Relaxed structures: TaNbN2

The amount of Mo in TaNbN2 was varied, by putting it in place of one Ta atom (site 3 of 3) in cells of 36 and 24 atoms. In each cell the atoms and the lattice relaxed.

TaNbN2 (P3m1), relaxed in r2SCAN (VASP):
{"group": "P3m1", "cell": {"a": 2.962, "c": 16.824}, "sites": [["N", "1b", "1/3", "2/3", 0.0006], ["N", "1b", "1/3", "2/3", 0.1663], ["N", "1b", "1/3", "2/3", 0.3332], ["N", "1b", "1/3", "2/3", 0.5003], ["N", "1b", "1/3", "2/3", 0.6666], ["N", "1b", "1/3", "2/3", 0.8329], ["Nb", "1a", 0, 0, 0.2503], ["Nb", "1a", 0, 0, 0.9169], ["Nb", "1c", "2/3", "1/3", 0.4162], ["Ta", "1a", 0, 0, 0.5828], ["Ta", "1c", "2/3", "1/3", 0.0836], ["Ta", "1c", "2/3", "1/3", 0.7503]]}

Mo substituting for Ta (site 3 of 3) in TaNbN2 (P3m1), 11.1% Mo, relaxed in r2SCAN (VASP):
{"group": "P31m", "cell": {"a": 5.121, "c": 16.836}, "sites": [["Mo", "1a", 0, 0, 0.7502], ["N", "3c", 0, 0.6648, 0.8314], ["N", "3c", 0, 0.6654, 0.6681], ["N", "3c", 0, 0.6663, 0.501], ["N", "3c", 0, 0.6665, 0.0001], ["N", "3c", 0, 0.6668, 0.1661], ["N", "3c", 0, 0.6668, 0.3334], ["Nb", "1a", 0, 0, 0.4164], ["Nb", "2b", "1/3", "2/3", 0.4163], ["Nb", "3c", 0, 0.3329, 0.9166], ["Nb", "3c", 0, 0.3334, 0.2502], ["Ta", "1a", 0, 0, 0.0833], ["Ta", "2b", "1/3", "2/3", 0.0834], ["Ta", "2b", "1/3", "2/3", 0.7503], ["Ta", "3c", 0, 0.3329, 0.5831]]}

Mo substituting for Ta (site 3 of 3) in TaNbN2 (P3m1), 11.1% Mo, relaxed in PBEsol (VASP):
{"group": "P31m", "cell": {"a": 5.104, "c": 16.61}, "sites": [["Mo", "1a", 0, 0, 0.7503], ["N", "3c", 0, 0.6662, 0.8318], ["N", "3c", 0, 0.6663, 0.5006], ["N", "3c", 0, 0.6664, 0.0001], ["N", "3c", 0, 0.6666, 0.6679], ["N", "3c", 0, 0.6668, 0.1663], ["N", "3c", 0, 0.6668, 0.3333], ["Nb", "1a", 0, 0, 0.4163], ["Nb", "2b", "1/3", "2/3", 0.4162], ["Nb", "3c", 0, 0.333, 0.9166], ["Nb", "3c", 0, 0.3334, 0.2503], ["Ta", "1a", 0, 0, 0.0833], ["Ta", "2b", "1/3", "2/3", 0.0834], ["Ta", "2b", "1/3", "2/3", 0.7504], ["Ta", "3c", 0, 0.3329, 0.5831]]}

Mo substituting for Ta (site 3 of 3) in TaNbN2 (P3m1), 16.7% Mo, relaxed in r2SCAN (VASP):
24
Lattice="2.9582 0 0 -1.4791 2.5619 0 0 0 33.5831" pbc="T T T"
N 0 1.708 0.02
Ta 1.479 0.854 1.416
N 0 1.708 2.809
Nb 0 0 4.223
N 0 1.708 5.624
Nb 1.479 0.854 7.018
N 0 1.708 8.445
Ta 0 0 9.826
N 0 1.708 11.233
Mo 1.479 0.854 12.602
N 0 1.708 13.943
Nb 0 0 15.359
N 0 1.708 16.76
Ta 1.479 0.854 18.165
N 0 1.708 19.554
Nb 0 0 20.973
N 0 1.708 22.37
Nb 1.479 0.854 23.766
N 0 1.708 25.183
Ta 0 0 26.571
N 0 1.708 27.981
Ta 1.479 0.854 29.39
N 0 1.708 30.781
Nb 0 0 32.194

Mo substituting for Ta (site 3 of 3) in TaNbN2 (P3m1), 16.7% Mo, relaxed in PBEsol (VASP):
24
Lattice="2.949 0 0 -1.4745 2.5539 0 0 0 33.1261" pbc="T T T"
N 0 1.703 0.022
Ta 1.475 0.851 1.4
N 0 1.703 2.777
Nb 0 0 4.17
N 0 1.703 5.55
Nb 1.475 0.851 6.925
N 0 1.703 8.328
Ta 0 0 9.696
N 0 1.703 11.082
Mo 1.475 0.851 12.432
N 0 1.703 13.755
Nb 0 0 15.144
N 0 1.703 16.527
Ta 1.475 0.851 17.913
N 0 1.703 19.288
Nb 0 0 20.685
N 0 1.703 22.062
Nb 1.475 0.851 23.438
N 0 1.703 24.834
Ta 0 0 26.207
N 0 1.703 27.599
Ta 1.475 0.851 28.991
N 0 1.703 30.366
Nb 0 0 31.759
